Relaxed structures: AlB2N3

In AlB2N3, every B atom was replaced by P, Ga or In. Each began in the structure of AlB2N3, and the atoms and the lattice relaxed within its symmetry.

AlB2N3 (P3m1), relaxed in PBE+D3(BJ) (VASP):
{"group": "P3m1", "cell": {"a": 2.612, "c": 17.805}, "sites": [["Al", "1a", 0, 0, 0.2774], ["Al", "1b", "1/3", "2/3", 0.1404], ["B", "1a", 0, 0, 0.0318], ["B", "1a", 0, 0, 0.666], ["B", "1b", "1/3", "2/3", 0.4795], ["B", "1b", "1/3", "2/3", 0.8474], ["N", "1b", "1/3", "2/3", 0.0232], ["N", "1b", "1/3", "2/3", 0.3375], ["N", "1b", "1/3", "2/3", 0.6668], ["N", "1c", "2/3", "1/3", 0.1986], ["N", "1c", "2/3", "1/3", 0.4832], ["N", "1c", "2/3", "1/3", 0.8483]]}

AlGa2N3 (P3m1), unstable to distortion according to a learned potential, relaxed in PBE+D3(BJ) (VASP):
{"group": "P3m1", "cell": {"a": 3.091, "c": 15.345}, "sites": [["Al", "1a", 0, 0, 0.3041], ["Al", "1b", "1/3", "2/3", 0.1479], ["Ga", "1a", 0, 0, 0.639], ["Ga", "1a", 0, 0, 0.9779], ["Ga", "1b", "1/3", "2/3", 0.4735], ["Ga", "1b", "1/3", "2/3", 0.8125], ["N", "1b", "1/3", "2/3", 0.0266], ["N", "1b", "1/3", "2/3", 0.3472], ["N", "1b", "1/3", "2/3", 0.6869], ["N", "1c", "2/3", "1/3", 0.1937], ["N", "1c", "2/3", "1/3", 0.5259], ["N", "1c", "2/3", "1/3", 0.8648]]}

AlIn2N3 (P3m1), unstable to distortion according to a learned potential, relaxed in PBE+D3(BJ) (VASP):
{"group": "P3m1", "cell": {"a": 3.289, "c": 16.485}, "sites": [["Al", "1a", 0, 0, 0.2933], ["Al", "1b", "1/3", "2/3", 0.1522], ["In", "1a", 0, 0, 0.6309], ["In", "1a", 0, 0, 0.9841], ["In", "1b", "1/3", "2/3", 0.4617], ["In", "1b", "1/3", "2/3", 0.8152], ["N", "1b", "1/3", "2/3", 0.0416], ["N", "1b", "1/3", "2/3", 0.3316], ["N", "1b", "1/3", "2/3", 0.6879], ["N", "1c", "2/3", "1/3", 0.1943], ["N", "1c", "2/3", "1/3", 0.5268], ["N", "1c", "2/3", "1/3", 0.8803]]}

AlP2N3 (P3m1), held on the lattice of AlB2N3, relaxed in PBE+D3(BJ) (VASP):
{"group": "P3m1", "cell": {"a": 2.612, "c": 17.805}, "sites": [["Al", "1a", 0, 0, 0.2963], ["Al", "1b", "1/3", "2/3", 0.162], ["N", "1b", "1/3", "2/3", 0.0008], ["N", "1b", "1/3", "2/3", 0.3572], ["N", "1b", "1/3", "2/3", 0.6366], ["N", "1c", "2/3", "1/3", 0.2277], ["N", "1c", "2/3", "1/3", 0.4854], ["N", "1c", "2/3", "1/3", 0.8493], ["P", "1a", 0, 0, 0.0501], ["P", "1a", 0, 0, 0.6872], ["P", "1b", "1/3", "2/3", 0.4457], ["P", "1b", "1/3", "2/3", 0.8016]]}
